AlTaP2Cl2 (P2/m)

AlTaP2Cl2 was derived from AlNbP2Cl2 (P2/m; itself made from SnSe2 by substitution) by replacing Nb by Ta.

How was it computed?
Structure relaxed by PBEsol in the program VASP.

Computing times, on virtual CPUs of a shared server
Method | k-points | One run
PBEsol (VASP) | 7×11×6 | 3.7 min on 1 CPU
r2SCAN+rVV10 (VASP) | 7×11×6 | 3.8 min on 4 CPUs
One run is the wall time to compute the 6-atom cell from scratch, at fixed geometry with those k-points, plus any analysis of its bands, orbitals and charges, which differs between methods.

A machine-learned potential finds that this structure, once disturbed, distorts and gains at least 47 meV per atom. The density of states is a broadened average over interpolated bands, and can be 20% or more from the value at the Fermi level itself. The formation energy's elemental references include orthorhombic P.

What does the calculation predict?
Method | Formation energy (eV/atom) | Volume per atom (Å³) | Density of states at E_F (states/eV per atom)
PBEsol | −0.417 | 18.30 | 0.48

It has no band gap in PBEsol, and the states at the Fermi level are mainly Ta d. With 9×14×7 k-points in place of 7×11×6, PBEsol gives a density of states at E_F of 0.54 states/eV per atom. The machine-learned potential SevenNet-l3i5 has no result, as it relaxes the crystal to another structure.

Where are the atoms?
The crystal is monoclinic (P2/m). Its primitive cell in POSCAR format:
AlTaP2Cl2
1.0
5.2381 0 -0.8522
0 3.3276 0
-0.9057 0 6.4483
Al P Cl Ta
1 2 2 1
Direct
0 0.5 0.5
0.711 0 0.6094
0.289 0 0.3906
0.2491 0.5 0.8623
0.7509 0.5 0.1377
0 0 0